Relaxed structures: La2AgSi3

In La2AgSi3, one La atom in 8 (next to 4 Ag and 8 Si) was replaced by Y, Ba or Lu. All runs used one cell of 24 atoms, in which the atoms and the lattice relaxed.

La2AgSi3 (Fmmm), relaxed in r2SCAN:
{"group": "Fmmm", "cell": {"a": 8.416, "b": 8.896, "c": 14.512}, "sites": [["Ag", "8i", 0, 0, 0.3346], ["La", "8f", 0.25, 0.25, 0.25], ["La", "8h", 0, 0.2427, 0], ["Si", "8i", 0, 0, 0.1636], ["Si", "16n", 0.2449, 0, 0.0816]]}

La2AgSi3 (Fmmm), relaxed in PBEsol:
{"group": "Fmmm", "cell": {"a": 8.363, "b": 8.687, "c": 14.414}, "sites": [["Ag", "8i", 0, 0, 0.3346], ["La", "8f", 0.25, 0.25, 0.25], ["La", "8h", 0, 0.2432, 0], ["Si", "8i", 0, 0, 0.164], ["Si", "16n", 0.2454, 0, 0.0819]]}

La2AgSi3 (Fmmm), relaxed in HSE06:
{"group": "Fmmm", "cell": {"a": 8.408, "b": 8.831, "c": 14.503}, "sites": [["Ag", "8i", 0, 0, 0.3348], ["La", "8f", 0.25, 0.25, 0.25], ["La", "8h", 0, 0.242, 0], ["Si", "8i", 0, 0, 0.1636], ["Si", "16n", 0.2448, 0, 0.0816]]}

Y substituting for La (next to 4 Ag and 8 Si) in La2AgSi3 (Fmmm), 1 in 8, relaxed in r2SCAN:
{"group": "C222", "cell": {"a": 8.821, "b": 14.472, "c": 8.385}, "sites": [["Ag", "8l", 0.2439, 0.0837, 0.2477], ["La", "2b", 0, 0.5, 0], ["La", "2c", 0, 0.5, 0.5], ["La", "2d", 0, 0, 0.5], ["La", "8l", 0.0068, 0.2513, 0.7503], ["Si", "8l", 0.247, 0.0862, 0.751], ["Si", "8l", 0.2479, 0.168, 0.9952], ["Si", "8l", 0.2492, 0.1681, 0.5046], ["Y", "2a", 0, 0, 0]]}

Y substituting for La (next to 4 Ag and 8 Si) in La2AgSi3 (Fmmm), 1 in 8, relaxed in PBEsol:
{"group": "C222", "cell": {"a": 8.613, "b": 14.386, "c": 8.335}, "sites": [["Ag", "8l", 0.2439, 0.0837, 0.2477], ["La", "2b", 0, 0.5, 0], ["La", "2c", 0, 0.5, 0.5], ["La", "2d", 0, 0, 0.5], ["La", "8l", 0.0065, 0.2515, 0.7503], ["Si", "8l", 0.2467, 0.0858, 0.7508], ["Si", "8l", 0.248, 0.1678, 0.9957], ["Si", "8l", 0.2491, 0.1679, 0.5038], ["Y", "2a", 0, 0, 0]]}

Y substituting for La (next to 4 Ag and 8 Si) in La2AgSi3 (Fmmm), 1 in 8, relaxed in HSE06:
{"group": "C222", "cell": {"a": 8.757, "b": 14.468, "c": 8.378}, "sites": [["Ag", "8l", 0.2441, 0.0838, 0.2476], ["La", "2b", 0, 0.5, 0], ["La", "2c", 0, 0.5, 0.5], ["La", "2d", 0, 0, 0.5], ["La", "8l", 0.0074, 0.2513, 0.7503], ["Si", "8l", 0.2471, 0.0863, 0.7508], ["Si", "8l", 0.2481, 0.1681, 0.9951], ["Si", "8l", 0.2493, 0.1682, 0.5044], ["Y", "2a", 0, 0, 0]]}

Ba substituting for La (next to 4 Ag and 8 Si) in La2AgSi3 (Fmmm), 1 in 8, relaxed in r2SCAN:
{"group": "C222", "cell": {"a": 8.995, "b": 14.606, "c": 8.425}, "sites": [["Ag", "8l", 0.244, 0.4155, 0.2505], ["Ba", "2a", 0, 0, 0], ["La", "2b", 0, 0.5, 0], ["La", "2c", 0, 0.5, 0.5], ["La", "2d", 0, 0, 0.5], ["La", "8l", 0.0077, 0.2486, 0.7495], ["Si", "8l", 0.244, 0.4125, 0.7473], ["Si", "8l", 0.2446, 0.3306, 0.9937], ["Si", "8l", 0.2499, 0.1689, 0.504]]}

Ba substituting for La (next to 4 Ag and 8 Si) in La2AgSi3 (Fmmm), 1 in 8, relaxed in PBEsol:
{"group": "C222", "cell": {"a": 8.783, "b": 14.492, "c": 8.371}, "sites": [["Ag", "8l", 0.2438, 0.4155, 0.2505], ["Ba", "2a", 0, 0, 0], ["La", "2b", 0, 0.5, 0], ["La", "2c", 0, 0.5, 0.5], ["La", "2d", 0, 0, 0.5], ["La", "8l", 0.0069, 0.2484, 0.7493], ["Si", "8l", 0.2436, 0.4129, 0.7477], ["Si", "8l", 0.2441, 0.3308, 0.9943], ["Si", "8l", 0.2498, 0.1686, 0.5038]]}

Ba substituting for La (next to 4 Ag and 8 Si) in La2AgSi3 (Fmmm), 1 in 8, relaxed in HSE06:
{"group": "C222", "cell": {"a": 8.933, "b": 14.606, "c": 8.416}, "sites": [["Ag", "8l", 0.2444, 0.4153, 0.2504], ["Ba", "2a", 0, 0, 0], ["La", "2b", 0, 0.5, 0], ["La", "2c", 0, 0.5, 0.5], ["La", "2d", 0, 0, 0.5], ["La", "8l", 0.0085, 0.2487, 0.7496], ["Si", "8l", 0.2444, 0.4126, 0.7473], ["Si", "8l", 0.2451, 0.3305, 0.9935], ["Si", "8l", 0.25, 0.331, 0.5041]]}

Lu substituting for La (next to 4 Ag and 8 Si) in La2AgSi3 (Fmmm), 1 in 8, relaxed in r2SCAN:
{"group": "C222", "cell": {"a": 8.792, "b": 14.467, "c": 8.369}, "sites": [["Ag", "8l", 0.241, 0.0831, 0.2464], ["La", "2b", 0, 0.5, 0], ["La", "2c", 0, 0.5, 0.5], ["La", "2d", 0, 0, 0.5], ["La", "8l", 0.0065, 0.2518, 0.7505], ["Lu", "2a", 0, 0, 0], ["Si", "8l", 0.246, 0.0862, 0.7511], ["Si", "8l", 0.2468, 0.1679, 0.9951], ["Si", "8l", 0.2488, 0.168, 0.504]]}

Lu substituting for La (next to 4 Ag and 8 Si) in La2AgSi3 (Fmmm), 1 in 8, relaxed in PBEsol:
{"group": "C222", "cell": {"a": 8.585, "b": 14.382, "c": 8.323}, "sites": [["Ag", "8l", 0.2412, 0.0832, 0.2465], ["La", "2b", 0, 0.5, 0], ["La", "2c", 0, 0.5, 0.5], ["La", "2d", 0, 0, 0.5], ["La", "8l", 0.0063, 0.2521, 0.7505], ["Lu", "2a", 0, 0, 0], ["Si", "8l", 0.2456, 0.0859, 0.7509], ["Si", "8l", 0.2467, 0.1677, 0.9955], ["Si", "8l", 0.2485, 0.1678, 0.5033]]}

Lu substituting for La (next to 4 Ag and 8 Si) in La2AgSi3 (Fmmm), 1 in 8, relaxed in HSE06:
{"group": "C222", "cell": {"a": 8.736, "b": 14.464, "c": 8.365}, "sites": [["Ag", "8l", 0.2418, 0.0833, 0.2465], ["La", "2b", 0, 0.5, 0], ["La", "2c", 0, 0.5, 0.5], ["La", "2d", 0, 0, 0.5], ["La", "8l", 0.0072, 0.2516, 0.7505], ["Lu", "2a", 0, 0, 0], ["Si", "8l", 0.2466, 0.0864, 0.7507], ["Si", "8l", 0.2475, 0.1681, 0.995], ["Si", "8l", 0.2489, 0.1681, 0.5038]]}
